Relaxed structures: GaAlS3

One point defect at a time was put into GaAlS3: S-on-Al antisite; S vacancy (next to 1 Al and 2 Ga); Ga vacancy. The perfect cell has 30 atoms. Its lattice was held, and the atoms relaxed.

GaAlS3 (P-1), relaxed in PBE (VASP):
{"group": "P-1", "cell": {"a": 3.644, "b": 7.034, "c": 7.961, "alpha": 102.52, "beta": 103.23, "gamma": 90.0}, "sites": [["Al", "2i", 0.3378, 0.6819, 0.6756], ["Ga", "2i", 0.0867, 0.8036, 0.1731], ["S", "2i", 0.1732, 0.5635, 0.3464], ["S", "2i", 0.1768, 0.1088, 0.3536], ["S", "2i", 0.4979, 0.7444, 0.9955]]}

A neutral S-on-Al antisite in GaAlS3 (P-1), 30-atom cell, spin-polarized, relaxed in PBE (VASP):
30
Lattice="1.6549 3.6438 -6.8369 -7.7493 -1.8219 -0.0998 -1.6549 7.2875 6.8369" pbc="T T T"
Ga -0.009 3.675 -5.277
Al -4.081 3.639 -4.669
S -1.768 3.724 -3.825
S -4.519 1.841 -3.176
S -4.362 5.462 -3.016
Al -1.986 5.491 -2.264
S -7.148 -0.048 -2.141
S 0.393 5.444 -1.926
S -2.026 1.819 -1.56
Ga -6.077 1.8 -1.445
Ga -6.157 5.457 -1.41
S -2.541 7.298 -0.796
S -2.706 0.075 -0.596
S -2.739 3.575 -0.6
S -5.261 1.83 0.694
S -5.219 5.457 0.667
S -5.099 9.111 0.7
S -8.029 -0.001 1.328
S -8.088 3.656 1.422
S -8.099 7.283 1.389
Ga -1.732 7.282 1.373
Ga -1.617 3.625 1.473
Al -5.797 3.642 2.124
Al -5.743 7.303 2.159
S -3.415 7.216 2.944
S -3.4 3.635 2.954
S -5.951 5.451 3.796
Al -3.591 5.457 4.536
S -1.21 5.503 4.921
Ga -7.664 5.472 5.461

A neutral S vacancy (next to 1 Al and 2 Ga) in GaAlS3 (P-1), 30-atom cell, relaxed in PBE (VASP):
29
Lattice="1.6549 3.6438 -6.8369 -7.7493 -1.8219 -0.0998 -1.6549 7.2875 6.8369" pbc="T T T"
Ga 0.021 3.67 -5.505
S -6.555 3.651 -4.853
Al -4.105 3.638 -4.77
S -1.739 3.675 -3.895
S -4.304 1.847 -3.066
S -4.463 5.448 -3.096
Al -2.31 5.458 -2.272
Al -1.877 1.847 -2.235
S -7.279 7.115 -1.937
S -7.347 0.17 -1.643
Ga -6.067 2.246 -1.455
Ga -6.19 4.962 -1.393
S -2.465 0.019 -0.786
S -2.502 3.647 -0.783
S -2.514 7.279 -0.793
S -5.245 9.096 0.645
S -5.194 1.856 0.676
S -5.207 5.455 0.671
S -8.042 3.643 1.316
Ga -1.667 7.271 1.339
Ga -1.647 3.638 1.355
S -8.174 7.282 1.74
Al -5.729 3.672 2.121
Al -5.789 7.281 2.099
S -3.384 7.274 2.945
S -3.388 3.634 2.986
S -5.99 5.478 3.795
Al -3.521 5.461 4.655
Ga -7.786 5.462 5.353

A neutral Ga vacancy in GaAlS3 (P-1), 30-atom cell, spin-polarized, relaxed in PBE (VASP):
29
Lattice="1.6549 3.6438 -6.8369 -7.7493 -1.8219 -0.0998 -1.6549 7.2875 6.8369" pbc="T T T"
S -6.466 3.465 -5.151
Al -4.144 3.707 -4.698
S -1.867 3.658 -3.877
S -4.384 1.819 -3.076
S -4.377 5.534 -3.015
S 0.547 1.743 -2.45
Al -2.151 1.882 -2.285
Al -2.03 5.415 -2.274
S 0.431 5.473 -2.057
Ga -6.077 1.853 -1.527
Ga -6.119 5.478 -1.466
S 0.274 9.119 -1.327
S -2.236 0.159 -0.779
S -2.419 7.321 -0.768
S -2.336 3.656 -0.722
S -5.253 1.814 0.582
S -5.276 5.451 0.66
S -5.289 9.132 0.664
Ga -1.578 3.525 1.433
Ga -1.69 7.256 1.379
S -8.171 3.633 1.868
Al -5.767 3.63 2.077
Al -5.783 7.262 2.117
S -8.295 7.343 2.233
S -3.416 3.634 2.942
S -3.467 7.27 2.863
S -5.928 5.424 3.807
Al -3.647 5.614 4.677
Ga -7.653 5.371 5.343
